Relaxed structures: CSi7

In CSi7, one Si atom in 28 (site 2 of 4) was replaced by B, Mg or P. All runs used one cell of 32 atoms, in which the atoms and the lattice relaxed.

B substituting for Si (site 2 of 4) in CSi7 (P-4m2), 1 in 28, relaxed in r2SCAN (VASP):
{"group": "I-4m2", "cell": {"a": 7.19, "c": 20.784}, "sites": [["B", "2a", 0, 0, 0], ["C", "2c", 0, 0.5, 0.25], ["C", "2d", 0, 0.5, 0.75], ["C", "4e", 0, 0, 0.2529], ["Si", "2b", 0, 0, 0.5], ["Si", "4f", 0, 0.5, 0.5024], ["Si", "8i", 0, 0.2228, 0.9407], ["Si", "8i", 0, 0.249, 0.2037], ["Si", "8i", 0, 0.2532, 0.4315], ["Si", "8i", 0, 0.2549, 0.7004], ["Si", "16j", 0.2414, 0.2462, 0.8676]]}

B substituting for Si (site 2 of 4) in CSi7 (P-4m2), 1 in 28, relaxed in PBEsol (GPAW):
{"group": "I-4m2", "cell": {"a": 7.18, "c": 20.775}, "sites": [["B", "2a", 0, 0, 0], ["C", "2c", 0, 0.5, 0.25], ["C", "2d", 0, 0.5, 0.75], ["C", "4e", 0, 0, 0.2533], ["Si", "2b", 0, 0, 0.5], ["Si", "4f", 0, 0.5, 0.5028], ["Si", "8i", 0, 0.2214, 0.9409], ["Si", "8i", 0, 0.2488, 0.2048], ["Si", "8i", 0, 0.2538, 0.4311], ["Si", "8i", 0, 0.2549, 0.701], ["Si", "16j", 0.2404, 0.2458, 0.8672]]}

Mg substituting for Si (site 2 of 4) in CSi7 (P-4m2), 1 in 28, relaxed in r2SCAN (VASP):
{"group": "I-4m2", "cell": {"a": 7.256, "c": 21.356}, "sites": [["C", "2c", 0, 0.5, 0.25], ["C", "2d", 0, 0.5, 0.75], ["C", "4e", 0, 0, 0.2459], ["Mg", "2a", 0, 0, 0], ["Si", "2b", 0, 0, 0.5], ["Si", "4f", 0, 0.5, 0.0009], ["Si", "8i", 0, 0.2425, 0.7062], ["Si", "8i", 0, 0.2482, 0.4328], ["Si", "8i", 0, 0.252, 0.2014], ["Si", "8i", 0, 0.2697, 0.9236], ["Si", "16j", 0.2438, 0.2444, 0.3633]]}

Mg substituting for Si (site 2 of 4) in CSi7 (P-4m2), 1 in 28, relaxed in PBEsol (GPAW):
{"group": "I-4m2", "cell": {"a": 7.241, "c": 21.365}, "sites": [["C", "2c", 0, 0.5, 0.25], ["C", "2d", 0, 0.5, 0.75], ["C", "4e", 0, 0, 0.2453], ["Mg", "2a", 0, 0, 0], ["Si", "2b", 0, 0, 0.5], ["Si", "4f", 0, 0.5, 0.0016], ["Si", "8i", 0, 0.2425, 0.7077], ["Si", "8i", 0, 0.2475, 0.4325], ["Si", "8i", 0, 0.2521, 0.2022], ["Si", "8i", 0, 0.2724, 0.9229], ["Si", "16j", 0.2429, 0.2436, 0.3625]]}

P substituting for Si (site 2 of 4) in CSi7 (P-4m2), 1 in 28, relaxed in r2SCAN (VASP):
{"group": "I-4m2", "cell": {"a": 7.288, "c": 20.753}, "sites": [["C", "2c", 0, 0.5, 0.25], ["C", "2d", 0, 0.5, 0.75], ["C", "4e", 0, 0, 0.2516], ["P", "2a", 0, 0, 0], ["Si", "2b", 0, 0, 0.5], ["Si", "4f", 0, 0.5, 0.0018], ["Si", "8i", 0, 0.2485, 0.4316], ["Si", "8i", 0, 0.2492, 0.2042], ["Si", "8i", 0, 0.25, 0.9328], ["Si", "8i", 0, 0.2541, 0.7023], ["Si", "16j", 0.2474, 0.2493, 0.1352]]}

P substituting for Si (site 2 of 4) in CSi7 (P-4m2), 1 in 28, relaxed in PBEsol (GPAW):
{"group": "I-4m2", "cell": {"a": 7.285, "c": 20.728}, "sites": [["C", "2c", 0, 0.5, 0.25], ["C", "2d", 0, 0.5, 0.75], ["C", "4e", 0, 0, 0.2519], ["P", "2a", 0, 0, 0], ["Si", "2b", 0, 0, 0.5], ["Si", "4f", 0, 0.5, 0.0019], ["Si", "8i", 0, 0.2484, 0.4312], ["Si", "8i", 0, 0.2489, 0.2053], ["Si", "8i", 0, 0.25, 0.9326], ["Si", "8i", 0, 0.2542, 0.703], ["Si", "16j", 0.247, 0.2491, 0.1358]]}
